Relaxed structures: CoAgIn5Sn

In CoAgIn5Sn at 1.5 GPa, every Ag atom was replaced by Ni or Au. Each began in the structure of CoAgIn5Sn, and the atoms and the lattice relaxed at 1.5 GPa within its symmetry.

CoAgIn5Sn (P4mm), at 1.5 GPa, spin-polarized, relaxed in PBEsol (VASP):
{"group": "P4mm", "cell": {"a": 3.112, "c": 17.245}, "sites": [["Ag", "1b", 0.5, 0.5, 0.1269], ["Co", "1b", 0.5, 0.5, 0.6251], ["In", "1a", 0, 0, 0.2429], ["In", "1a", 0, 0, 0.5351], ["In", "1a", 0, 0, 0.7136], ["In", "1b", 0.5, 0.5, 0.3888], ["In", "1b", 0.5, 0.5, 0.8585], ["Sn", "1a", 0, 0, 0.009]]}

CoNiIn5Sn (P4mm), at 1.5 GPa, spin-polarized, relaxed in PBEsol (VASP):
{"group": "P4mm", "cell": {"a": 3.058, "c": 16.94}, "sites": [["Co", "1b", 0.5, 0.5, 0.6261], ["In", "1a", 0, 0, 0.2208], ["In", "1a", 0, 0, 0.5331], ["In", "1a", 0, 0, 0.7186], ["In", "1b", 0.5, 0.5, 0.3773], ["In", "1b", 0.5, 0.5, 0.8705], ["Ni", "1b", 0.5, 0.5, 0.1238], ["Sn", "1a", 0, 0, 0.0298]]}

CoAuIn5Sn (P4mm), at 1.5 GPa, spin-polarized, relaxed in PBEsol (VASP):
{"group": "P4mm", "cell": {"a": 3.123, "c": 17.169}, "sites": [["Au", "1b", 0.5, 0.5, 0.1271], ["Co", "1b", 0.5, 0.5, 0.6251], ["In", "1a", 0, 0, 0.2417], ["In", "1a", 0, 0, 0.5349], ["In", "1a", 0, 0, 0.7137], ["In", "1b", 0.5, 0.5, 0.3885], ["In", "1b", 0.5, 0.5, 0.8581], ["Sn", "1a", 0, 0, 0.0109]]}
